Crystal record: BaSrAlGa7 (Cm)

BaSrAlGa7 was modelled from BaSrGa8 (C2/m; itself made from SrAl4 by substitution) by replacing 12.5% of the Ga by Al in an ordered pattern.

Method
PBE: plane-wave DFT (GPAW), gave the structure
MACE-MPA-0: machine-learned potential, relaxed for itself
r2SCAN: meta-GGA DFT (VASP), at the PBE geometry

Computing times, on virtual CPUs of a shared server
Method | k-points | One run
PBE (GPAW) | 8×8×4 | 3.7 min on 6 CPUs
r2SCAN (VASP) | 8×8×4 | not given
MACE-MPA-0 | n/a | under 1 s on 1 CPU
One run is the wall time to compute the 10-atom cell from scratch, at fixed geometry with those k-points, plus any analysis of its bands, orbitals and charges, which differs between methods.

The density of states is a broadened average over interpolated bands, and can be 20% or more from the value at the Fermi level itself.

Structure
The crystal is monoclinic (Cm). Its primitive cell in extended XYZ format, in Å:
10
Lattice="5.9388 -2.2704 0.0167 5.9388 2.2704 0.0167 -3.4701 0 8.382" pbc="T T T"
Al 8.517 0 1.053
Ga 1.718 0 3.094
Ga 3.939 0 1.599
Ga 6.331 0 2.587
Ga 6.703 0 5.286
Ga -0.121 0 7.397
Ga 2.066 0 5.811
Ga 4.476 0 6.833
Sr 8.39 0 8.401
Ba -1.716 0 4.207

Stability
At 0 K, MACE-MPA-0 finds no imaginary vibration in a supercell of 40 atoms. Its PBE energy of mixing from BaSrGa8 and BaSrAl8 in the C2/m structure is −5 meV/atom.

Properties
Formation energy (eV/atom): PBE gives −0.406, MACE-MPA-0 gives −0.427
Volume per atom (Å³): PBE gives 22.63, MACE-MPA-0 gives 22.46
Bulk modulus (GPa): MACE-MPA-0 gives 45
Density of states within 0.4 eV of E_F (states/eV per atom): PBE gives 0.28, r2SCAN gives 0.24

It has no band gap in PBE.